SrYZn4 (Immm)

This crystal was modelled from CaYZn4 (Immm) by replacing Ca by Sr.

The geometry is from r2SCAN (500 eV cutoff) under symmetry constraints. Values from the hybrid HSE06, PBEsol and the machine-learned potential MACE-MPA-0 follow a separate relaxation.

Computing times, on virtual CPUs of a shared AMD EPYC server
Method | k-points | One run
r2SCAN | 10×10×10 | 1.7 min on 1 CPU
PBEsol | 10×10×10 | 66 s on 1 CPU
r2SCAN+SOC | 10×10×10 | 2 min on 2 CPUs
HISS | 8×8×8 | 44 s on 8 CPUs
HSE06 | 8×8×8 | 37 s on 8 CPUs
MACE-MPA-0 | n/a | under 1 s on 1 CPU
One run is the wall time to compute the 6-atom cell from scratch, at fixed geometry with those k-points, plus any analysis of its bands, orbitals and charges, which differs between methods.

A machine-learned potential finds that this structure, once disturbed, distorts and gains at least 5 meV per atom. HSE06 tends to make a metal's bands too wide and its moments too large, so a GGA is often nearer to measurement. The density of states is a broadened average over interpolated bands, and can be 20% or more from the value at the Fermi level itself.

Formation energy (eV/atom): r2SCAN gives −0.314, HSE06 gives −0.274, PBEsol gives −0.269, MACE-MPA-0 gives −0.295
Volume per atom (Å³): r2SCAN gives 22.14, HSE06 gives 22.84, PBEsol gives 21.39, MACE-MPA-0 gives 22.73
Bulk modulus (GPa): PBEsol gives 56, MACE-MPA-0 gives 43
Density of states at E_F (states/eV per atom): r2SCAN gives 0.66, HSE06 gives 0.57, PBEsol gives 0.74
Shear modulus (GPa): PBEsol gives 27, MACE-MPA-0 gives 25
Debye temperature from elasticity (K): PBEsol gives 263, MACE-MPA-0 gives 252
Highest phonon at Γ (cm⁻¹): r2SCAN gives 182, HSE06 gives 175, PBEsol gives 186, MACE-MPA-0 gives 148

It has no band gap in r2SCAN, and the states at the Fermi level are mainly Y d and Zn p. It has none in HISS or HSE06 either.

At 0 K, r2SCAN finds it unstable, with imaginary vibration at the zone centre (down to 36i cm⁻¹).

Orthorhombic, Immm (No. 71), with a = 4.389 Å, b = 7.769 Å, c = 7.793 Å
Sr 2a (0, 0, 0)
Zn 8l (0, 0.333, 0.231)
Y 2c (0, 0, 1/2)